Tetragonal Ti4AuIn3 from first principles

The starting structure is a calculated one from the Alexandria database (agm005980465).

Our DFT code relaxed the cell in r2SCAN, with our DFT code's soft PAW datasets, plane waves to 500 eV, Gaussian smearing of 0.1 eV. That geometry also served for the hybrid HSE06 (our DFT code). A copy was also relaxed with PBEsol (our DFT code) and the machine-learned potential PET-OMAD-S.

Computing times, on virtual CPUs of a shared AMD EPYC server
Method | k-points | One run
r2SCAN (our DFT code) | 12×12×2 | 55 s on 1 CPU
r2SCAN (VASP) | 12×12×2 | not given
PBEsol (our DFT code) | 12×12×2 | 38 s on 1 CPU
r2SCAN+SOC (our DFT code) | 12×12×2 | 85 s on 2 CPUs
HSE06 (our DFT code) | 11×11×2 | 49 s on 6 CPUs
HISS (our DFT code) | 11×11×2 | 50 s on 6 CPUs
PET-OMAD-S | n/a | under 1 s on 1 CPU
One run is the wall time to compute the 8-atom cell from scratch, at fixed geometry with those k-points, plus any analysis of its bands, orbitals and charges, which differs between methods.

HSE06 tends to make a metal's bands too wide and its moments too large, so a GGA is often nearer to measurement. The density of states is a broadened average over interpolated bands, and can be 20% or more from the value at the Fermi level itself.

{"space_group": "P4/mmm (No. 123)", "abc_angstrom": [2.979, 2.979, 16.577], "angles": [90, 90, 90], "sites": [["Ti", "2g", 0, 0, 0.1141], ["Ti", "2g", 0, 0, 0.3721], ["In", "1d", 0.5, 0.5, 0.5], ["In", "2h", 0.5, 0.5, 0.2429], ["Au", "1c", 0.5, 0.5, 0]]}

At 0 K, PBEsol finds no imaginary vibration at the zone centre.

Formation energy (eV/atom): r2SCAN gives −0.292, PBEsol gives −0.275, PET-OMAD-S gives −0.261
Volume per atom (Å³): r2SCAN gives 18.38, PBEsol gives 17.90, PET-OMAD-S gives 17.89
Bulk modulus (GPa): PBEsol gives 117, PET-OMAD-S gives 105
Density of states at E_F (states/eV per atom): r2SCAN gives 0.80, HSE06 gives 0.62, PBEsol gives 0.87
Highest phonon at Γ (cm⁻¹): PBEsol gives 240, PET-OMAD-S gives 232

It has no band gap in r2SCAN, and the states at the Fermi level are mainly Ti d. It has none in HSE06 or HISS either.